MgZn5Te2Se4 (Cm)

MgZn5Te2Se4 was built from MgZn5S2Se4 (Cm; itself made from ZnSe by substitution) by replacing S by Te.

The geometry is from r2SCAN (our DFT code, 500 eV cutoff) under symmetry constraints. Single-point runs followed with the hybrid HSE06 (VASP). Values from PBEsol (our DFT code) follow a separate relaxation.

Computing times, on virtual CPUs of a shared AMD EPYC server
Method | k-points | One run
r2SCAN (our DFT code) | 6×4×6 | 3.6 min on 2 CPUs
PBEsol (our DFT code) | 6×4×6 | 2.9 min on 1 CPU
r2SCAN+D3(BJ) (our DFT code) | 6×4×6 | 96 s on 1 CPU
HSE06 (VASP) | 3×2×3 | not given
One run is the wall time to compute the 12-atom cell from scratch, at fixed geometry with those k-points, plus any analysis of its bands, orbitals and charges, which differs between methods.

Spin-orbit coupling is left out of the properties listed below, though the crystal holds Te.

data_MgZn5Te2Se4
_symmetry_space_group_name_H-M 'Cm'
_symmetry_Int_Tables_number 8
_cell_length_a 21.714
_cell_length_b 4.131
_cell_length_c 6.764
_cell_angle_alpha 90
_cell_angle_beta 90.23
_cell_angle_gamma 90
loop_
_atom_site_label
_atom_site_fract_x
_atom_site_fract_y
_atom_site_fract_z
Mg1 0.2133 0 0.5238
Te1 0.7872 0 0.6307
Te2 0.219 0 0.1185
Zn1 0.1029 0 0.9926
Zn2 0.5517 0 0.4932
Zn3 0.7859 0 0.0147
Zn4 0.4459 0 0.9932
Zn5 0.8988 0 0.4878
Se1 0.1004 0 0.6264
Se2 0.5529 0 0.1237
Se3 0.4468 0 0.6229
Se4 0.8951 0 0.1225

Mg has 1 Se at 2.55 and 3 Te at 2.71 to 2.74 Å.

Property | r2SCAN | HSE06 | PBEsol
Band gap (eV) | 1.28 | 1.75 | 0.70
Formation energy (eV/atom) | −0.797 | n/a | −0.615
Volume per atom (Å³) | 25.28 | n/a | 24.80
Bulk modulus (GPa) | n/a | n/a | 55
Harmonic-mean electron mass (m_e) | 0.134 | n/a | 0.098
Harmonic-mean hole mass (m_e) | 0.39 | n/a | 0.30

In r2SCAN the gap is direct; the valence edge is mainly Te p; the conduction edge is mainly Zn s and Se s.

At 0 K, r2SCAN finds no imaginary vibration at the zone centre.